Crystal record: Ti4Pd3PtGe4 (P-43m)

This crystal was derived from TiPtGe (F-43m) by replacing 75% of the Pt by Pd in an ordered pattern.

Our DFT code relaxed the cell in r2SCAN, with our DFT code's soft PAW datasets, plane waves to 500 eV, Gaussian smearing of 0.02 eV. A copy was also relaxed with the hybrid HSE06 (VASP) and PBEsol (our DFT code).

Computing times, on virtual CPUs of a shared AMD EPYC server
Method | k-points | One run
r2SCAN (our DFT code) | 5×5×5 | 60 s on 1 CPU
PBEsol (our DFT code) | 5×5×5 | 29 s on 1 CPU
HSE06 (VASP) | 3×3×3 | not given
One run is the wall time to compute the 12-atom cell from scratch, at fixed geometry with those k-points, plus any analysis of its bands, orbitals and charges, which differs between methods. Semilocal runs correct the energies, forces and stresses of HSE06 (VASP) for a coarse k-mesh, and a single run's time leaves them out.

Spin-orbit coupling is left out of the properties listed below, though the crystal holds Pt. The HSE06 k-mesh is coarse, which can put its gap about 0.05 eV off.

Property | r2SCAN | HSE06 | PBEsol
Band gap (eV) | 0.72 | 0.96 | 0.66
Formation energy (eV/atom) | −0.754 | −0.815 | −0.724
Volume per atom (Å³) | 17.33 | 17.18 | 17.06
Bulk modulus (GPa) | n/a | n/a | 153
Harmonic-mean electron mass (m_e) | 1.042 | n/a | 1.008
Harmonic-mean hole mass (m_e) | 0.73 | n/a | 0.79

In r2SCAN the gap is direct in this ordered cell; the valence edge is mainly Ti d; the conduction edge is mainly Ti d and Pd d.

At 0 K, r2SCAN finds no imaginary vibration at the zone centre.

The crystal is cubic (P-43m). Its primitive cell in POSCAR format:
Ti4Pd3PtGe4
1.0
-5.9251 0 0
0 0 5.9251
0 5.9251 0
Ti Ge Pd Pt
4 4 3 1
Direct
0.9999 0.9999 0.9999
0.9999 0.5001 0.5001
0.5001 0.9999 0.5001
0.5001 0.5001 0.9999
0.5013 0.5013 0.5013
0.5013 0.9987 0.9987
0.9987 0.5013 0.9987
0.9987 0.9987 0.5013
0.25 0.75 0.75
0.75 0.75 0.25
0.75 0.25 0.75
0.25 0.25 0.25